Relaxed structures: GaAlO3

The amount of N in GaAlO3 was varied, by putting it in place of one O atom (site 2 of 2) in cells of 40 and 10 atoms. In each cell the atoms and the lattice relaxed.

N substituting for O (site 2 of 2) in GaAlO3 (R32), 4.17% N, spin-polarized, relaxed in PBE:
{"group": "C2", "cell": {"a": 10.614, "b": 9.923, "c": 7.215, "beta": 95.26}, "sites": [["Al", "4c", 0.102, 0, 0.3952], ["Al", "4c", 0.1068, 0.5036, 0.4038], ["Al", "4c", 0.146, 0.2499, 0.1041], ["Al", "4c", 0.1471, 0.7496, 0.1019], ["Ga", "4c", 0.1043, 0.5007, 0.891], ["Ga", "4c", 0.1057, 0.9993, 0.8972], ["Ga", "4c", 0.1446, 0.2474, 0.605], ["Ga", "4c", 0.146, 0.7534, 0.6044], ["N", "2b", 0, 0.3487, 0.5], ["O", "2a", 0, 0.1584, 0], ["O", "2a", 0, 0.6568, 0], ["O", "2b", 0, 0.8532, 0.5], ["O", "4c", 0.073, 0.0709, 0.6485], ["O", "4c", 0.0737, 0.5775, 0.6461], ["O", "4c", 0.0768, 0.419, 0.1673], ["O", "4c", 0.0795, 0.9196, 0.157], ["O", "4c", 0.1716, 0.1689, 0.3396], ["O", "4c", 0.1725, 0.672, 0.3412], ["O", "4c", 0.1761, 0.3236, 0.8562], ["O", "4c", 0.1775, 0.8233, 0.8539], ["O", "4c", 0.2471, 0.9105, 0.4992], ["O", "4c", 0.2487, 0.6024, 0.0008]]}

N substituting for O (site 2 of 2) in GaAlO3 (R32), 16.7% N, spin-polarized, relaxed in PBE:
10
Lattice="0 -2.5203 4.3653 -0.0652 2.4469 4.3229 -4.4324 -2.4369 1.5033" pbc="T T T"
O -0.024 0.7 1.278
Ga -0.835 -0.01 2.912
N 0 -1.752 3.034
O -2.249 -0.804 4.315
Al -1.38 -2.473 4.423
Al -3.118 -0.064 5.815
O -2.306 -3.293 5.87
O -4.474 -1.447 5.859
O -2.192 -0.907 7.248
Ga -3.662 -2.507 7.291
